Crystal record: MgIrO3 (Cmcm)

MgIrO3 was derived from CaIrO3 (Cmcm) by replacing Ca by Mg.

We optimised the atoms and lattice with plane-wave PBE in VASP, keeping the symmetry. For comparison we relaxed it with the machine-learned potential SevenNet-l3i5.

Computing times, on virtual CPUs of a shared server
Method | k-points | One run
PBE (VASP) | 11×11×5 | 2.8 min on 6 CPUs
SevenNet-l3i5 | n/a | 1 s on 1 CPU
One run is the wall time to compute the 10-atom cell from scratch, at fixed geometry with those k-points, plus any analysis of its bands, orbitals and charges, which differs between methods.

A machine-learned potential finds that this structure, once disturbed, distorts and gains at least 79 meV per atom. The density of states is a broadened average over interpolated bands, and can be 20% or more from the value at the Fermi level itself. PBE often misses the gap of magnetic compounds like this one. Bulk MgIrO3 was computed with parallel spins. At its relaxed geometry under PBE, one antiparallel start ends about 45 meV per magnetic atom higher, and no other order was tried.

data_MgIrO3
_symmetry_space_group_name_H-M 'Cmcm'
_symmetry_Int_Tables_number 63
_cell_length_a 3.09
_cell_length_b 9.471
_cell_length_c 7.117
_cell_angle_alpha 90
_cell_angle_beta 90
_cell_angle_gamma 90
loop_
_atom_site_label
_atom_site_fract_x
_atom_site_fract_y
_atom_site_fract_z
O1 0 0.1329 0.5585
O2 0 0.5994 0.25
Mg1 0 0.245 0.25
Ir1 0 0.5 0

Formation energy (eV/atom): PBE gives −1.387, SevenNet-l3i5 gives −1.383
Spin moment per atom (μB): PBE gives 0.20
Volume per atom (Å³): PBE gives 10.41, SevenNet-l3i5 gives 10.40
Density of states at E_F (states/eV per atom): PBE gives 0.45

It has no band gap in PBE, and the states at the Fermi level are mainly Ir d and O p.

At 0 K, SevenNet-l3i5 finds it unstable, with imaginary vibration at the zone centre (down to 56i cm⁻¹).